Computed properties of CdMgPt4 (P-6)

CdMgPt4 was modelled from LiMgPt4 (P-6; itself made from MgPt2 by substitution) by replacing Li by Cd.

We optimised the atoms and lattice with plane-wave PBEsol in VASP, keeping the symmetry. For comparison we relaxed it with the machine-learned potential SevenNet-0.

Computing times, on virtual CPUs of a shared server
Method | k-points | One run
PBEsol (VASP) | 9×9×8 | 79 s on 1 CPU
LAK (VASP) | 9×9×8 | 6 min on 1 CPU
SevenNet-0 | n/a | under 1 s on 1 CPU
One run is the wall time to compute the 6-atom cell from scratch, at fixed geometry with those k-points, plus any analysis of its bands, orbitals and charges, which differs between methods.

The density of states is a broadened average over interpolated bands, and can be 20% or more from the value at the Fermi level itself.

The crystal is hexagonal (P-6). Its primitive cell in POSCAR format:
CdMgPt4
1.0
-2.4268 4.2033 0
-2.4268 -4.2033 0
0 0 4.5983
Cd Mg Pt
1 1 4
Direct
0.3333 0.6667 0.5
0 0 0.5
0.6667 0.3333 0.5
0.6686 0.6635 0
0.995 0.3314 0
0.3365 0.005 0

Property | Method and value
Formation energy (eV/atom) | PBEsol gives −0.396, SevenNet-0 gives −0.406
Volume per atom (Å³) | PBEsol gives 15.64, SevenNet-0 gives 16.47
Bulk modulus (GPa) | SevenNet-0 gives 157
Density of states at E_F (states/eV per atom) | PBEsol gives 0.46

It has no band gap in PBEsol, and the states at the Fermi level are mainly Pt d.

At 0 K, SevenNet-0 finds no imaginary vibration in a supercell of 48 atoms.